Relaxed structures: AgInOSe

The amount of Hg in AgInOSe was varied, by putting it in place of one In atom in cells of 32 and 16 atoms. In each cell the atoms and the lattice relaxed.

Hg substituting for In in AgInOSe (I212121), 12.5% Hg, relaxed in PBE (VASP):
32
Lattice="6.0529 -5.2964 0 -6.0916 -5.3406 0 -0.0193 -5.3185 -10.7428" pbc="T T T"
Se 1.451 -13.058 -10.674
Se -1.538 -10.876 -10.674
In -0.074 -14.609 -9.248
In -0.013 -9.324 -9.248
Ag -3.093 -12.036 -8.834
Ag 3.006 -11.897 -8.834
O -1.131 -7.973 -8.071
O 1.082 -5.323 -8.071
O -1.187 -13.317 -8.004
O 1.1 -10.616 -8.004
Ag -3.07 -9.318 -7.391
Ag 3.002 -9.296 -7.222
In -0.024 -6.648 -6.866
In -0.044 -11.967 -6.848
Se -1.587 -10.428 -5.44
Se -4.553 -8.209 -5.44
Se 1.498 -8.11 -5.334
Se -1.547 -5.186 -5.334
In -3.108 -6.687 -3.871
In 3.059 -6.609 -3.871
Ag -0.045 -9.307 -3.501
Ag -0.003 -3.99 -3.501
O 4.281 -7.871 -2.75
O -4.329 -5.426 -2.75
O -1.947 -7.995 -2.675
O 1.898 -5.301 -2.675
Ag -0.005 -1.33 -2.032
Ag -0.024 -6.648 -1.858
In 3.022 -3.978 -1.466
Hg -3.051 -4 -1.395
Se 4.56 -5.486 -0.001
Se 1.483 -2.469 -0.001

Hg substituting for In in AgInOSe (I212121), 25% Hg, relaxed in PBE (VASP):
16
Lattice="-2.9963 2.6252 5.4852 2.9963 -2.6252 5.4852 6.0227 5.285 0" pbc="T T T"
In -0.029 1.338 1.559
Ag 3.045 4.022 1.862
O 1.118 0.005 2.748
O 4.898 2.646 2.748
Ag 3.008 1.326 3.56
In 6.019 3.968 3.974
Hg 0.011 3.951 4.155
Se 7.587 2.473 5.428
Se 4.45 5.463 5.428
Se 4.455 0.269 5.568
Se 1.56 2.382 5.568
In 3.048 3.938 7.044
Ag -0.027 1.255 7.348
O 1.743 -0.077 8.23
O 4.273 2.728 8.23
Ag 6.019 3.968 8.828
